Relaxed structures: Ac4N2O3

In Ac4N2O3, a fraction x of the O atoms was replaced by Se. Every composition used one cell of 9 atoms with 3 of these sites, and the atoms and the lattice relaxed.

Ac4N2O3 (C2/m), relaxed in TM (VASP):
{"group": "C2/m", "cell": {"a": 12.63, "b": 3.824, "c": 9.717, "beta": 124.94}, "sites": [["Ac", "4i", 0.0813, 0.5, 0.8882], ["Ac", "4i", 0.243, 0.5, 0.6603], ["N", "4i", 0.1435, 0.5, 0.3556], ["O", "2a", 0, 0, 0], ["O", "4i", 0.1872, 0, 0.8317]]}

Ac4N2SeO2 (C2/m), unstable to distortion according to a learned potential, relaxed in TM (VASP):
{"group": "C2/m", "cell": {"a": 13.114, "b": 3.949, "c": 10.504, "beta": 126.75}, "sites": [["Ac", "4i", 0.0905, 0.5, 0.8589], ["Ac", "4i", 0.2493, 0, 0.3468], ["N", "4i", 0.1419, 0.5, 0.3627], ["O", "4i", 0.1935, 0, 0.8334], ["Se", "2a", 0, 0, 0]]}

Ac4N2SeO2 (C2/m), unstable to distortion according to a learned potential, relaxed in r2SCAN (our DFT code):
{"group": "C2/m", "cell": {"a": 13.246, "b": 3.982, "c": 10.626, "beta": 126.88}, "sites": [["Ac", "4i", 0.0911, 0.5, 0.8597], ["Ac", "4i", 0.2469, 0, 0.3474], ["N", "4i", 0.142, 0.5, 0.3639], ["O", "4i", 0.1914, 0, 0.8361], ["Se", "2a", 0, 0, 0]]}

Ac4N2Se2O (Cm), relaxed in r2SCAN (our DFT code):
{"group": "Cm", "cell": {"a": 14.539, "b": 4.224, "c": 10.09, "beta": 122.85}, "sites": [["Ac", "2a", 0.1562, 0, 0.4418], ["Ac", "2a", 0.19, 0.5, 0.1252], ["Ac", "2a", 0.3105, 0, 0.8982], ["Ac", "2a", 0.4125, 0.5, 0.6455], ["N", "2a", 0.2301, 0.5, 0.3916], ["N", "2a", 0.3347, 0, 0.6771], ["O", "2a", 0.257, 0, 0.0884], ["Se", "2a", 0.113, 0.5, 0.6863], ["Se", "2a", 0.4961, 0.5, 0.0459]]}

Ac4N2Se3 (C2/m), relaxed in TM (VASP):
{"group": "C2/m", "cell": {"a": 14.154, "b": 4.27, "c": 9.89, "beta": 123.58}, "sites": [["Ac", "4i", 0.1127, 0, 0.4022], ["Ac", "4i", 0.1894, 0.5, 0.1249], ["N", "4i", 0.1884, 0.5, 0.3566], ["Se", "2a", 0, 0, 0], ["Se", "4i", 0.1177, 0.5, 0.7265]]}
